Relaxed structures: ScHf3C2S2

In ScHf3C2S2, every S atom was replaced by O, Se or Te. Each began in the structure of ScHf3C2S2, and the atoms and the lattice relaxed within its symmetry.

ScHf3C2S2 (P3m1), relaxed in PBEsol (VASP):
{"group": "P3m1", "cell": {"a": 3.355, "c": 11.936}, "sites": [["C", "1c", "2/3", "1/3", 0.3979], ["C", "1c", "2/3", "1/3", 0.8954], ["Hf", "1a", 0, 0, 0.2972], ["Hf", "1b", "1/3", "2/3", 0.4982], ["Hf", "1b", "1/3", "2/3", 0.7982], ["S", "1a", 0, 0, 0.6479], ["S", "1b", "1/3", "2/3", 0.1507], ["Sc", "1a", 0, 0, 0.0003]]}

ScHf3C2S2 (P3m1), relaxed in mBEEF (VASP):
{"group": "P3m1", "cell": {"a": 3.375, "c": 11.964}, "sites": [["C", "1c", "2/3", "1/3", 0.3982], ["C", "1c", "2/3", "1/3", 0.8932], ["Hf", "1a", 0, 0, 0.2994], ["Hf", "1b", "1/3", "2/3", 0.4965], ["Hf", "1b", "1/3", "2/3", 0.7985], ["S", "1a", 0, 0, 0.6471], ["S", "1b", "1/3", "2/3", 0.1522], ["Sc", "1a", 0, 0, 0.0006]]}

ScHf3C2S2 (P3m1), relaxed in vdW-DF-cx (SIESTA):
{"group": "P3m1", "cell": {"a": 3.373, "c": 11.996}, "sites": [["C", "1c", "2/3", "1/3", 0.3977], ["C", "1c", "2/3", "1/3", 0.8962], ["Hf", "1a", 0, 0, 0.2971], ["Hf", "1b", "1/3", "2/3", 0.4979], ["Hf", "1b", "1/3", "2/3", 0.7986], ["S", "1a", 0, 0, 0.6479], ["S", "1b", "1/3", "2/3", 0.1501], ["Sc", "1a", 0, 0, 0.0003]]}

ScHf3C2O2 (P3m1), relaxed in PBEsol (VASP):
{"group": "P3m1", "cell": {"a": 3.18, "c": 10.985}, "sites": [["C", "1c", "2/3", "1/3", 0.3972], ["C", "1c", "2/3", "1/3", 0.8961], ["Hf", "1a", 0, 0, 0.284], ["Hf", "1b", "1/3", "2/3", 0.5096], ["Hf", "1b", "1/3", "2/3", 0.7858], ["O", "1a", 0, 0, 0.6487], ["O", "1b", "1/3", "2/3", 0.1526], ["Sc", "1a", 0, 0, 0.0117]]}

ScHf3C2O2 (P3m1), relaxed in mBEEF (VASP):
{"group": "P3m1", "cell": {"a": 3.192, "c": 11.004}, "sites": [["C", "1c", "2/3", "1/3", 0.3976], ["C", "1c", "2/3", "1/3", 0.8941], ["Hf", "1a", 0, 0, 0.2869], ["Hf", "1b", "1/3", "2/3", 0.5075], ["Hf", "1b", "1/3", "2/3", 0.7866], ["O", "1a", 0, 0, 0.6489], ["O", "1b", "1/3", "2/3", 0.1522], ["Sc", "1a", 0, 0, 0.012]]}

ScHf3C2Se2 (P3m1), relaxed in PBEsol (VASP):
{"group": "P3m1", "cell": {"a": 3.406, "c": 12.352}, "sites": [["C", "1c", "2/3", "1/3", 0.3979], ["C", "1c", "2/3", "1/3", 0.8951], ["Hf", "1a", 0, 0, 0.302], ["Hf", "1b", "1/3", "2/3", 0.4932], ["Hf", "1b", "1/3", "2/3", 0.8032], ["Sc", "1a", 0, 0, 0.9959], ["Se", "1a", 0, 0, 0.6478], ["Se", "1b", "1/3", "2/3", 0.1505]]}

ScHf3C2Se2 (P3m1), relaxed in mBEEF (VASP):
{"group": "P3m1", "cell": {"a": 3.425, "c": 12.359}, "sites": [["C", "1c", "2/3", "1/3", 0.3982], ["C", "1c", "2/3", "1/3", 0.8928], ["Hf", "1a", 0, 0, 0.3038], ["Hf", "1b", "1/3", "2/3", 0.4921], ["Hf", "1b", "1/3", "2/3", 0.8031], ["Sc", "1a", 0, 0, 0.9963], ["Se", "1a", 0, 0, 0.647], ["Se", "1b", "1/3", "2/3", 0.1522]]}

ScHf3C2Te2 (P3m1), relaxed in PBEsol (VASP):
{"group": "P3m1", "cell": {"a": 3.477, "c": 13.108}, "sites": [["C", "1c", "2/3", "1/3", 0.3983], ["C", "1c", "2/3", "1/3", 0.8943], ["Hf", "1a", 0, 0, 0.3107], ["Hf", "1b", "1/3", "2/3", 0.4865], ["Hf", "1b", "1/3", "2/3", 0.8098], ["Sc", "1a", 0, 0, 0.9875], ["Te", "1a", 0, 0, 0.6475], ["Te", "1b", "1/3", "2/3", 0.151]]}

ScHf3C2Te2 (P3m1), relaxed in mBEEF (VASP):
{"group": "P3m1", "cell": {"a": 3.484, "c": 13.105}, "sites": [["C", "1c", "2/3", "1/3", 0.3988], ["C", "1c", "2/3", "1/3", 0.8921], ["Hf", "1a", 0, 0, 0.3118], ["Hf", "1b", "1/3", "2/3", 0.4864], ["Hf", "1b", "1/3", "2/3", 0.8087], ["Sc", "1a", 0, 0, 0.9878], ["Te", "1a", 0, 0, 0.6468], ["Te", "1b", "1/3", "2/3", 0.1532]]}

ScHf3C2Te2 (P3m1), relaxed in vdW-DF-cx (SIESTA):
{"group": "P3m1", "cell": {"a": 3.505, "c": 13.169}, "sites": [["C", "1c", "2/3", "1/3", 0.3981], ["C", "1c", "2/3", "1/3", 0.8949], ["Hf", "1a", 0, 0, 0.3108], ["Hf", "1b", "1/3", "2/3", 0.4859], ["Hf", "1b", "1/3", "2/3", 0.8104], ["Sc", "1a", 0, 0, 0.9873], ["Te", "1a", 0, 0, 0.6476], ["Te", "1b", "1/3", "2/3", 0.1507]]}

ScHf3C2Se2 (P3m1), held on the lattice of ScHf3C2S2, relaxed in r2SCAN (VASP):
{"group": "P3m1", "cell": {"a": 3.387, "c": 12.011}, "sites": [["C", "1c", "2/3", "1/3", 0.3978], ["C", "1c", "2/3", "1/3", 0.8955], ["Hf", "1a", 0, 0, 0.3011], ["Hf", "1b", "1/3", "2/3", 0.4939], ["Hf", "1b", "1/3", "2/3", 0.8028], ["Sc", "1a", 0, 0, 0.9972], ["Se", "1a", 0, 0, 0.6481], ["Se", "1b", "1/3", "2/3", 0.1493]]}

ScHf3C2Se2 (P3m1), held on the lattice of ScHf3C2S2, relaxed in PBEsol (VASP):
{"group": "P3m1", "cell": {"a": 3.355, "c": 11.936}, "sites": [["C", "1c", "2/3", "1/3", 0.3975], ["C", "1c", "2/3", "1/3", 0.8967], ["Hf", "1a", 0, 0, 0.3001], ["Hf", "1b", "1/3", "2/3", 0.4946], ["Hf", "1b", "1/3", "2/3", 0.8026], ["Sc", "1a", 0, 0, 0.9973], ["Se", "1a", 0, 0, 0.6484], ["Se", "1b", "1/3", "2/3", 0.1483]]}

ScHf3C2Se2 (P3m1), held on the lattice of ScHf3C2S2, relaxed in mBEEF (VASP):
{"group": "P3m1", "cell": {"a": 3.375, "c": 11.964}, "sites": [["C", "1c", "2/3", "1/3", 0.3981], ["C", "1c", "2/3", "1/3", 0.8944], ["Hf", "1a", 0, 0, 0.3021], ["Hf", "1b", "1/3", "2/3", 0.4938], ["Hf", "1b", "1/3", "2/3", 0.8021], ["Sc", "1a", 0, 0, 0.9971], ["Se", "1a", 0, 0, 0.6477], ["Se", "1b", "1/3", "2/3", 0.1504]]}
